Computed properties of Sn3Pb2S2Se3 (Imm2)

Sn3Pb2S2Se3 was derived from Pb5S2Se3 (Immm; itself made from PbSe by substitution) by replacing 60% of the Pb by Sn in an ordered pattern.

Our DFT code relaxed the cell in r2SCAN, with our DFT code's soft PAW datasets, plane waves to 500 eV, Gaussian smearing of 0.02 eV. A copy was also relaxed with the hybrid HSE06 (our DFT code), PBEsol (our DFT code) and the machine-learned potential PET-OMat-S.

Computing times, on virtual CPUs of a shared Intel Xeon server
Method | k-points | One run
r2SCAN (our DFT code) | 6×6×6 | 3.8 min on 2 CPUs
PBEsol (our DFT code) | 6×6×6 | 3.6 min on 1 CPU
TASK (VASP) | 6×6×6 | not given
r2SCAN+rVV10+SOC (our DFT code) | 6×6×6 | 5.1 min on 4 CPUs
HSE06 (our DFT code) | 4×4×4 | 2.6 min on 4 CPUs
PET-OMat-S | n/a | under 1 s on 1 CPU
One run is the wall time to compute the 10-atom cell from scratch, at fixed geometry with those k-points, plus any analysis of its bands, orbitals and charges, which differs between methods. Semilocal runs correct the energies, forces and stresses of HSE06 (our DFT code) for a coarse k-mesh, and a single run's time leaves them out.

Spin-orbit coupling is left out of the properties listed below, though the crystal holds Pb. The formation energy's elemental references include the S8 molecule. The HSE06 k-mesh is coarse, which can put its gap about 0.1 eV off.

data_Sn3Pb2S2Se3
_symmetry_space_group_name_H-M 'Imm2'
_symmetry_Int_Tables_number 44
_cell_length_a 4.221
_cell_length_b 6.013
_cell_length_c 21.64
_cell_angle_alpha 90
_cell_angle_beta 90
_cell_angle_gamma 90
loop_
_atom_site_label
_atom_site_fract_x
_atom_site_fract_y
_atom_site_fract_z
S1 0.5 0 0.1926
S2 0 0.5 0.2961
Se1 0 0.5 0.0943
Se2 0 0.5 0.4997
Se3 0.5 0 0.3899
Pb1 0 0 0.7083
Sn1 0 0 0.1089
Sn2 0 0 0.5052
Pb2 0 0 0.904
Sn3 0 0 0.3009

Property | r2SCAN | HSE06 | PBEsol | PET-OMat-S
Band gap (eV) | 0.02 | 0.17 | 0.00 | n/a
Formation energy (eV/atom) | −0.515 | −0.456 | −0.486 | −0.476
Volume per atom (Å³) | 27.46 | 27.39 | 26.07 | 27.67

The r2SCAN gap is so narrow that the bands may be crossed or inverted. TASK in the program VASP disagrees on the band gap, giving 0.61 eV.

The polar vibrations of monochalcogenides of Ge, Sn or Pb are sensitive to the pseudopotential, the basis and, with a narrow gap or none, the k-mesh. Under one functional, two programs can differ on them by tens of cm⁻¹, and even on whether the cell is stable, so a difference between methods needn't come from the functional. At 0 K, r2SCAN finds it unstable, with imaginary vibration at the zone centre (down to 114i cm⁻¹).